Relaxed structures: MoAu3

Superlattices of MoAu3 and MoPd3 were built with (100) interfaces. Each has n planes of Au and then n of Pd, and n was varied. Indices refer to the conventional cell of the ordered crystal (I4/mmm). On the tetragonal axes of the simpler crystal in which Mo and Au aren't told apart, (100) is of the type {110}. Each stands free: its atoms and lattice relaxed, so the two kinds of layer share one in-plane lattice. The two pure crystals are given unstrained, in the same structure.

MoAu3 (I4/mmm), spin-polarized, relaxed in PBEsol (VASP):
{"group": "I4/mmm", "cell": {"a": 4.184, "c": 7.551}, "sites": [["Au", "2b", 0, 0, 0.5], ["Au", "4d", 0, 0.5, 0.25], ["Mo", "2a", 0, 0, 0]]}

MoAu3 (I4/mmm), spin-polarized, relaxed in r2SCAN (GPAW) (doubtful):
{"group": "I4/mmm", "cell": {"a": 4.248, "c": 7.837}, "sites": [["Au", "2b", 0, 0, 0.5], ["Au", "4d", 0, 0.5, 0.25], ["Mo", "2a", 0, 0, 0]]}
